Relaxed structures: Mo2Sb3

In Mo2Sb3, every Mo atom was replaced by Mn or Co. Each began in the structure of Mo2Sb3, and the atoms and the lattice relaxed within its symmetry.

Co2Sb3 (R-3c), relaxed in PBEsol:
{"group": "R-3c", "cell": {"a": 6.425, "c": 15.66}, "sites": [["Co", "12c", 0, 0, 0.1668], ["Sb", "18e", 0, 0.3407, 0.75]]}

Co2Sb3 (R-3c), held on the lattice of Mo2Sb3, relaxed in PBEsol:
{"group": "R-3c", "cell": {"a": 6.241, "c": 19.851}, "sites": [["Co", "12c", 0, 0, 0.1557], ["Sb", "18e", 0, 0.3183, 0.25]]}
